Relaxed structures: LiCrO2

In LiCrO2, every Li atom was replaced by Na or Cu. Each began in the structure of LiCrO2, and the atoms and the lattice relaxed within its symmetry.

NaCrO2 (C2/m), spin-polarized, relaxed in PBE (VASP):
{"group": "C2/m", "cell": {"a": 5.136, "b": 3.018, "c": 5.652, "beta": 108.04}, "sites": [["Cr", "2d", 0, 0.5, 0.5], ["Na", "2a", 0, 0, 0], ["O", "4i", 0.2312, 0, 0.698]]}
